Relaxed structures: Rb2ClI

Films of Rb2ClI with (110) faces were cut to different thicknesses. Each has the bulk's composition, and bare surfaces. The in-plane lattice was held at the bulk's, and all atoms relaxed.

Rb2ClI (P4/mmm), relaxed in revPBE+D3(BJ) (SIESTA):
{"group": "P4/mmm", "cell": {"a": 4.182, "c": 8.379}, "sites": [["Cl", "1c", 0.5, 0.5, 0], ["I", "1d", 0.5, 0.5, 0.5], ["Rb", "2g", 0, 0, 0.2285]]}

The (110) surface of Rb2ClI (P4/mmm), 5.8 Å film, relaxed in r2SCAN (VASP):
8
Lattice="8.3942 0 0 0 5.927 0 0 0 15.9204" pbc="T T F"
I 4.197 0 6.249
Rb 1.946 2.964 6.601
Rb 6.449 2.964 6.601
Cl 0 0 6.685
Cl 0 2.964 9.235
Rb 1.946 0 9.319
Rb 6.449 0 9.319
I 4.197 2.964 9.671

The (110) surface of Rb2ClI (P4/mmm), 5.8 Å film, relaxed in PBEsol (Quantum ESPRESSO):
8
Lattice="8.2795 0 0 0 5.8368 0 0 0 15.9204" pbc="T T F"
I 4.14 0 6.298
Rb 1.925 2.918 6.624
Rb 6.354 2.918 6.624
Cl 0 0 6.703
Cl 0 2.918 9.217
Rb 1.925 0 9.296
Rb 6.354 0 9.296
I 4.14 2.918 9.623

The (110) surface of Rb2ClI (P4/mmm), 5.8 Å film, relaxed in revPBE+D3(BJ) (SIESTA):
8
Lattice="8.3785 0 0 0 5.9144 0 0 0 15.9204" pbc="T T F"
I 4.189 0 6.24
Rb 1.943 2.957 6.557
Rb 6.435 2.957 6.557
Cl 0 0 6.657
Cl 0 2.957 9.264
Rb 1.943 0 9.363
Rb 6.435 0 9.363
I 4.189 2.957 9.68

The (110) surface of Rb2ClI (P4/mmm), 8.8 Å film, relaxed in r2SCAN (VASP):
12
Lattice="8.3942 0 0 0 5.927 0 0 0 18.8408" pbc="T T F"
I 4.197 0 6.147
Rb 1.923 2.964 6.55
Rb 6.471 2.964 6.55
Cl 0 0 6.739
Rb 1.93 0 9.42
Rb 6.464 0 9.42
Cl 0 2.964 9.42
I 4.197 2.964 9.42
Cl 0 0 12.102
Rb 1.923 2.964 12.29
Rb 6.471 2.964 12.29
I 4.197 0 12.694

The (110) surface of Rb2ClI (P4/mmm), 8.8 Å film, relaxed in PBEsol (Quantum ESPRESSO):
12
Lattice="8.2795 0 0 0 5.8368 0 0 0 18.8408" pbc="T T F"
I 4.14 0 6.235
Rb 1.905 2.918 6.598
Rb 6.374 2.918 6.598
Cl 0 0 6.769
Rb 1.906 0 9.42
Rb 6.373 0 9.42
Cl 0 2.918 9.42
I 4.14 2.918 9.42
Cl 0 0 12.072
Rb 1.905 2.918 12.243
Rb 6.374 2.918 12.243
I 4.14 0 12.606

The (110) surface of Rb2ClI (P4/mmm), 8.8 Å film, relaxed in revPBE+D3(BJ) (SIESTA):
12
Lattice="8.3785 0 0 0 5.9144 0 0 0 18.8408" pbc="T T F"
I 4.189 0 6.136
Rb 1.927 2.957 6.499
Rb 6.452 2.957 6.499
Cl 0 0 6.682
Rb 1.934 0 9.42
Rb 6.445 0 9.42
Cl 0 2.957 9.42
I 4.189 2.957 9.42
Cl 0 0 12.159
Rb 1.927 2.957 12.342
Rb 6.452 2.957 12.342
I 4.189 0 12.705

The (110) surface of Rb2ClI (P4/mmm), 11.7 Å film, relaxed in r2SCAN (VASP):
16
Lattice="8.3942 0 0 0 5.927 0 0 0 21.7611" pbc="T T F"
I 4.197 0 6.097
Rb 1.929 2.964 6.521
Rb 6.465 2.964 6.521
Cl 0 0 6.728
Rb 1.914 0 9.395
Rb 6.48 0 9.395
Cl 0 2.964 9.443
I 4.197 2.964 9.361
Cl 0 0 12.318
I 4.197 0 12.4
Rb 1.914 2.964 12.366
Rb 6.48 2.964 12.366
Cl 0 2.964 15.033
Rb 1.929 0 15.24
Rb 6.465 0 15.24
I 4.197 2.964 15.664

The (110) surface of Rb2ClI (P4/mmm), 11.7 Å film, relaxed in PBEsol (Quantum ESPRESSO):
16
Lattice="8.2795 0 0 0 5.8368 0 0 0 21.7611" pbc="T T F"
I 4.14 0 6.218
Rb 1.911 2.918 6.596
Rb 6.369 2.918 6.596
Cl 0 0 6.777
Rb 1.892 0 9.413
Rb 6.387 0 9.413
I 4.14 2.918 9.395
Cl 0 2.918 9.455
Cl 0 0 12.306
Rb 1.892 2.918 12.349
Rb 6.387 2.918 12.349
I 4.14 0 12.366
Cl 0 2.918 14.984
Rb 1.911 0 15.166
Rb 6.369 0 15.166
I 4.14 2.918 15.543

The (110) surface of Rb2ClI (P4/mmm), 11.7 Å film, relaxed in revPBE+D3(BJ) (SIESTA):
16
Lattice="8.3785 0 0 0 5.9144 0 0 0 21.7611" pbc="T T F"
I 4.189 0 6.093
Rb 1.932 2.957 6.473
Rb 6.446 2.957 6.473
Cl 0 0 6.668
Rb 1.919 0 9.387
Rb 6.459 0 9.387
Cl 0 2.957 9.43
I 4.189 2.957 9.357
Cl 0 0 12.332
I 4.189 0 12.404
Rb 1.919 2.957 12.374
Rb 6.459 2.957 12.374
Cl 0 2.957 15.093
Rb 1.932 0 15.288
Rb 6.446 0 15.288
I 4.189 2.957 15.669

The (110) surface of Rb2ClI (P4/mmm), 14.6 Å film, relaxed in r2SCAN (VASP):
20
Lattice="8.3942 0 0 0 5.927 0 0 0 24.6815" pbc="T T F"
I 4.197 0 6.07
Rb 1.931 2.964 6.498
Rb 6.463 2.964 6.498
Cl 0 0 6.715
I 4.197 2.964 9.33
Rb 1.919 0 9.38
Rb 6.475 0 9.38
Cl 0 2.964 9.445
Cl 0 0 12.341
I 4.197 0 12.341
Rb 1.895 2.964 12.341
Rb 6.499 2.964 12.341
Cl 0 2.964 15.237
Rb 1.919 0 15.301
Rb 6.475 0 15.301
I 4.197 2.964 15.351
Cl 0 0 17.967
Rb 1.931 2.964 18.183
Rb 6.463 2.964 18.183
I 4.197 0 18.612

The (110) surface of Rb2ClI (P4/mmm), 14.6 Å film, relaxed in PBEsol (Quantum ESPRESSO):
20
Lattice="8.2795 0 0 0 5.8368 0 0 0 24.6815" pbc="T T F"
I 4.14 0 6.207
Rb 1.913 2.918 6.593
Rb 6.367 2.918 6.593
Cl 0 0 6.784
Rb 1.898 0 9.416
Rb 6.381 0 9.416
I 4.14 2.918 9.388
Cl 0 2.918 9.474
Cl 0 0 12.341
I 4.14 0 12.341
Rb 1.876 2.918 12.341
Rb 6.403 2.918 12.341
Cl 0 2.918 15.207
Rb 1.898 0 15.265
Rb 6.381 0 15.265
I 4.14 2.918 15.294
Cl 0 0 17.897
Rb 1.913 2.918 18.088
Rb 6.367 2.918 18.088
I 4.14 0 18.474

The (110) surface of Rb2ClI (P4/mmm), 14.6 Å film, relaxed in revPBE+D3(BJ) (SIESTA):
20
Lattice="8.3785 0 0 0 5.9144 0 0 0 24.6815" pbc="T T F"
I 4.189 0 6.059
Rb 1.934 2.957 6.449
Rb 6.444 2.957 6.449
Cl 0 0 6.656
I 4.189 2.957 9.326
Rb 1.923 0 9.37
Rb 6.455 0 9.37
Cl 0 2.957 9.426
Cl 0 0 12.341
I 4.189 0 12.341
Rb 1.904 2.957 12.341
Rb 6.475 2.957 12.341
Rb 1.923 0 15.311
Rb 6.455 0 15.311
Cl 0 2.957 15.256
I 4.189 2.957 15.355
Cl 0 0 18.026
Rb 1.934 2.957 18.233
Rb 6.444 2.957 18.233
I 4.189 0 18.622
